Sr4Pd2Au (R3m)

Sr4Pd2Au was derived from Ca4Pd2Au (R-3m) by replacing Ca by Sr, then rearranging the Pd and Au atoms into a pattern of space group R3m.

Method
VASP relaxed the cell in r2SCAN, with PBE PAW potentials (Sr_sv, Pd, Au), a 450 eV cutoff, Gaussian smearing of 0.1 eV. A copy was also relaxed with PBEsol (VASP) and the machine-learned potential PET-OMat-S.

Computing times, on virtual CPUs of a shared AMD EPYC server
Method | k-points | One run
r2SCAN (VASP) | 7×7×7 | 8.4 min on 16 CPUs
PBEsol (VASP) | 7×7×7 | 3.9 min on 16 CPUs
MS-PBEl (VASP) | 7×7×7 | 16 min on 12 CPUs
PET-OMat-S | n/a | under 1 s on 1 CPU
One run is the wall time to compute the 14-atom cell from scratch, at fixed geometry with those k-points, plus any analysis of its bands, orbitals and charges, which differs between methods.

The density of states is a broadened average over interpolated bands, and can be 20% or more from the value at the Fermi level itself.

Structure
data_Sr4Pd2Au
_symmetry_space_group_name_H-M 'R3m'
_symmetry_Int_Tables_number 160
_cell_length_a 5.299
_cell_length_b 5.299
_cell_length_c 52.301
_cell_angle_alpha 90
_cell_angle_beta 90
_cell_angle_gamma 120
loop_
_atom_site_label
_atom_site_fract_x
_atom_site_fract_y
_atom_site_fract_z
Sr1 0 0 0.563
Sr2 0 0 0.0619
Sr3 0 0 0.9383
Sr4 0 0 0.4386
Sr5 0 0 0.1879
Sr6 0 0 0.6849
Sr7 0 0 0.3117
Sr8 0 0 0.8131
Pd1 0 0 0.6248
Pd2 0 0 0.1247
Pd3 0 0 0.8754
Au1 0 0 0.3751
Pd4 0 0 0.9997
Au2 0 0 0.5009

Properties
Formation energy (eV/atom): r2SCAN gives −0.561, PBEsol gives −0.490, PET-OMat-S gives −0.560
Volume per atom (Å³): r2SCAN gives 30.28, PBEsol gives 29.07, PET-OMat-S gives 31.10
Bulk modulus (GPa): PET-OMat-S gives 31
Density of states within 0.4 eV of E_F (states/eV per atom): r2SCAN gives 0.53, PBEsol gives 0.54

It has no band gap in r2SCAN.

Stability
At 0 K, PET-OMat-S finds no imaginary vibration in a supercell of 56 atoms. In r2SCAN another ordering, of space group R3m, lies 5 meV/atom lower.